Relaxed structures: MgCoPtIn

In MgCoPtIn, every Co atom was replaced by Ni or Ru. Each began in the structure of MgCoPtIn, and the atoms and the lattice relaxed within its symmetry.

MgCoPtIn (P4/mmm), relaxed in r2SCAN (VASP):
{"group": "P4/mmm", "cell": {"a": 4.226, "c": 13.67}, "sites": [["Co", "4i", 0, 0.5, 0.3858], ["In", "1c", 0.5, 0.5, 0], ["In", "1d", 0.5, 0.5, 0.5], ["In", "2h", 0.5, 0.5, 0.2722], ["Mg", "1a", 0, 0, 0], ["Mg", "1b", 0, 0, 0.5], ["Mg", "2g", 0, 0, 0.2685], ["Pt", "4i", 0, 0.5, 0.1358]]}

MgCoPtIn (P4/mmm), relaxed in PBEsol (VASP):
{"group": "P4/mmm", "cell": {"a": 4.185, "c": 13.767}, "sites": [["Co", "4i", 0, 0.5, 0.3855], ["In", "1c", 0.5, 0.5, 0], ["In", "1d", 0.5, 0.5, 0.5], ["In", "2h", 0.5, 0.5, 0.2717], ["Mg", "1a", 0, 0, 0], ["Mg", "1b", 0, 0, 0.5], ["Mg", "2g", 0, 0, 0.268], ["Pt", "4i", 0, 0.5, 0.1351]]}

MgNiPtIn (P4/mmm), relaxed in PBEsol (VASP):
{"group": "P4/mmm", "cell": {"a": 4.156, "c": 14.148}, "sites": [["In", "1c", 0.5, 0.5, 0], ["In", "1d", 0.5, 0.5, 0.5], ["In", "2h", 0.5, 0.5, 0.2682], ["Mg", "1a", 0, 0, 0], ["Mg", "1b", 0, 0, 0.5], ["Mg", "2g", 0, 0, 0.2629], ["Ni", "4i", 0, 0.5, 0.3838], ["Pt", "4i", 0, 0.5, 0.1328]]}

MgRuPtIn (P4/mmm), relaxed in PBEsol (VASP):
{"group": "P4/mmm", "cell": {"a": 4.527, "c": 12.47}, "sites": [["In", "1c", 0.5, 0.5, 0], ["In", "1d", 0.5, 0.5, 0.5], ["In", "2h", 0.5, 0.5, 0.2558], ["Mg", "1a", 0, 0, 0], ["Mg", "1b", 0, 0, 0.5], ["Mg", "2g", 0, 0, 0.2551], ["Pt", "4i", 0, 0.5, 0.1254], ["Ru", "4i", 0, 0.5, 0.3772]]}
